Sc5V2C7 (Cmmm)

The starting structure is that of Sc5Re2C7 (Cmmm), with Re replaced by V.

Method
VASP relaxed the atoms and the lattice in PBE, with PBE PAW potentials (C, Sc_sv, V_pv), a 520 eV cutoff, Gaussian smearing of 0.1 eV and 4×4×8 k-points along the computed cell's own vectors. The spins are collinear and spin–orbit coupling is left out, so no moment has an orbital part. An atom's moment is the part within a sphere round it, so the atoms' moments needn't add up to the cell's.

Computing times, on virtual CPUs of a shared Intel Xeon server
Method | k-points | Work | Runs | Total CPU time
PBE (VASP) | 4×4×8 | 1 cell of 14 atoms, relaxed | 7 | 8.7 h
A total includes any relaxation, mostly from another method's geometry, and further runs for band edges, spin states, other properties or references, whose cells and meshes can differ.

The PBE formation energy is against the pure elements, each relaxed by the same method, and has no fitted corrections. In a test on known compounds, such values lay typically 0.05 eV per atom from measured enthalpies, and over 0.18 in one case of ten. It doesn't show whether the crystal is stable against other compounds.

Results
Property | Method and value
Net spin moment of the 14-atom cell | PBE gives 0.15 μB
Formation energy | PBE gives −0.465 eV/atom
Volume | PBE gives 12.26 Å³ per atom

In PBE the state given has no atom with a moment of 0.1 μB or more, and no gap or one of under 0.1 eV. Its spins started with sizes of 2.5 μB on V. The crystal was first relaxed from a start with parallel spins, and two other patterns of signs were then tried at that geometry. Both ended with much the same moments as the first. An order that wasn't tried may lie lower. The relaxation kept the symmetry of the atoms and their starting spins. Any distortions of under 0.02 Å were then averaged out.

Structure
The crystal is orthorhombic, Cmmm (No. 65), with a = 7.720 Å, b = 13.767 Å, c = 3.230 Å. These and the sites are of the conventional cell, and the computed one has 14 atoms.

Element | Site | Position | Spin moment in PBE (μB)
C | 2a | 0, 0, 0 | 0.00
C | 4e | 1/4, 1/4, 0 | 0.00
C | 4g | 0.1752, 0, 0 | 0.00
C | 4j | 0, 0.3785, 1/2 | 0.00
Sc | 8q | 0.2103, 0.1295, 1/2 | 0.01
Sc | 2b | 0, 1/2, 0 | 0.01
V | 4i | 0, 0.2907, 0 | 0.04